Relaxed structures: BaRh2As2

In BaRh2As2, one As atom in 10 was replaced by P or Pb. All runs used one cell of 25 atoms, in which the atoms and the lattice relaxed.

BaRh2As2 (I4/mmm), relaxed in PBEsol (Quantum ESPRESSO):
{"group": "I4/mmm", "cell": {"a": 4.025, "c": 12.819}, "sites": [["As", "4e", 0, 0, 0.3579], ["Ba", "2a", 0, 0, 0], ["Rh", "4d", 0, 0.5, 0.25]]}

P substituting for As in BaRh2As2 (I4/mmm), 1 in 10, relaxed in PBEsol (Quantum ESPRESSO):
{"group": "I4", "cell": {"a": 8.975, "c": 12.798}, "sites": [["As", "2a", 0, 0, 0.5568], ["As", "8c", 0.0987, 0.7, 0.3407], ["As", "8c", 0.0995, 0.7008, 0.0583], ["Ba", "2a", 0, 0, 0.1994], ["Ba", "8c", 0.0973, 0.7049, 0.7017], ["P", "2a", 0, 0, 0.8546], ["Rh", "4b", 0, 0.5, 0.4502], ["Rh", "8c", 0.0988, 0.1981, 0.9469], ["Rh", "8c", 0.1012, 0.2005, 0.4497]]}

Pb substituting for As in BaRh2As2 (I4/mmm), 1 in 10, relaxed in r2SCAN (VASP):
{"group": "I4", "cell": {"a": 9.133, "c": 13.114}, "sites": [["As", "2a", 0, 0, 0.5539], ["As", "8c", 0.1012, 0.6978, 0.0547], ["As", "8c", 0.103, 0.6998, 0.347], ["Ba", "2a", 0, 0, 0.2019], ["Ba", "8c", 0.1046, 0.6893, 0.6953], ["Pb", "2a", 0, 0, 0.8289], ["Rh", "4b", 0, 0.5, 0.4491], ["Rh", "8c", 0.0975, 0.1999, 0.4494], ["Rh", "8c", 0.1033, 0.2057, 0.9578]]}

Pb substituting for As in BaRh2As2 (I4/mmm), 1 in 10, relaxed in PBEsol (Quantum ESPRESSO):
{"group": "I4", "cell": {"a": 9.068, "c": 12.901}, "sites": [["As", "2a", 0, 0, 0.5571], ["As", "8c", 0.1015, 0.6975, 0.0571], ["As", "8c", 0.1035, 0.6996, 0.3446], ["Ba", "2a", 0, 0, 0.202], ["Ba", "8c", 0.1048, 0.6888, 0.6955], ["Pb", "2a", 0, 0, 0.8257], ["Rh", "4b", 0, 0.5, 0.4491], ["Rh", "8c", 0.0975, 0.1998, 0.4495], ["Rh", "8c", 0.1027, 0.2046, 0.9576]]}
